Relaxed structures: Sn

Films of Sn with (110) faces were cut to different thicknesses. Each has the bulk's composition, and bare surfaces. The in-plane lattice was held at the bulk's, and all atoms relaxed.

Sn (Pa-3), relaxed in PBEsol:
{"group": "Pa-3", "cell": {"a": 5.993}, "sites": [["Sn", "8c", 0.1854, 0.1854, 0.1854]]}

Sn (Pa-3), relaxed in r2SCAN:
{"group": "Pa-3", "cell": {"a": 6.107}, "sites": [["Sn", "8c", 0.2354, 0.2354, 0.2354]]}

The (110) surface of Sn (Pa-3), 4.2 Å film, relaxed in PBEsol:
8
Lattice="5.9934 0 0 0 8.476 0 0 0 16.218" pbc="T T F"
Sn 3.565 3.541 6.701
Sn 5.426 7.779 6.702
Sn 2.435 0.428 7.536
Sn 0.562 4.666 7.536
Sn 5.431 1.691 8.682
Sn 3.558 5.929 8.682
Sn 2.429 2.816 9.516
Sn 0.568 7.054 9.517

The (110) surface of Sn (Pa-3), 6.4 Å film, relaxed in PBEsol:
12
Lattice="5.9934 0 0 0 8.476 0 0 0 18.3369" pbc="T T F"
Sn 4.527 1.054 6.375
Sn 4.507 3.964 7.234
Sn 1.542 1.224 7.36
Sn 4.471 6.907 7.963
Sn 1.516 4.171 8.112
Sn 1.478 7.084 8.951
Sn 4.515 1.392 9.386
Sn 4.478 4.305 10.225
Sn 1.522 1.569 10.374
Sn 4.451 7.252 10.977
Sn 1.486 4.512 11.103
Sn 1.466 7.422 11.962

The (110) surface of Sn (Pa-3), 6.4 Å film, relaxed in r2SCAN:
12
Lattice="6.1074 0 0 0 8.6372 0 0 0 18.3369" pbc="T T F"
Sn 4.608 1.224 6.601
Sn 1.567 1.241 7.324
Sn 4.593 4.172 7.367
Sn 1.557 4.206 7.991
Sn 4.575 7.148 8.013
Sn 1.533 7.171 8.729
Sn 4.575 1.466 9.608
Sn 1.532 1.489 10.324
Sn 4.55 4.431 10.346
Sn 1.514 4.465 10.97
Sn 4.541 7.397 11.012
Sn 1.499 7.414 11.735

The (110) surface of Sn (Pa-3), 8.5 Å film, relaxed in PBEsol:
16
Lattice="5.9934 0 0 0 8.476 0 0 0 20.4558" pbc="T T F"
Sn 4.495 1.141 6.493
Sn 1.498 0.937 6.857
Sn 4.495 4.082 7.514
Sn 1.498 3.832 7.89
Sn 4.495 7.167 8.411
Sn 1.498 7.099 8.856
Sn 4.495 1.687 9.529
Sn 1.499 1.604 9.93
Sn 4.495 4.753 10.526
Sn 1.499 4.67 10.927
Sn 4.495 7.733 11.6
Sn 1.498 7.666 12.045
Sn 4.495 2.525 12.565
Sn 1.498 2.275 12.942
Sn 4.495 5.42 13.599
Sn 1.498 5.216 13.963

The (110) surface of Sn (Pa-3), 8.5 Å film, relaxed in r2SCAN:
16
Lattice="6.1074 0 0 0 8.6372 0 0 0 20.4558" pbc="T T F"
Sn 4.581 1.065 6.636
Sn 1.527 1.007 6.728
Sn 4.581 4.025 7.645
Sn 1.527 3.93 7.743
Sn 4.581 7.264 8.58
Sn 1.527 7.288 8.721
Sn 4.581 1.688 9.681
Sn 1.527 1.677 9.791
Sn 4.581 4.801 10.665
Sn 1.527 4.79 10.775
Sn 4.581 7.827 11.735
Sn 1.527 7.851 11.875
Sn 4.581 2.548 12.713
Sn 1.527 2.453 12.811
Sn 4.581 5.471 13.728
Sn 1.527 5.413 13.819
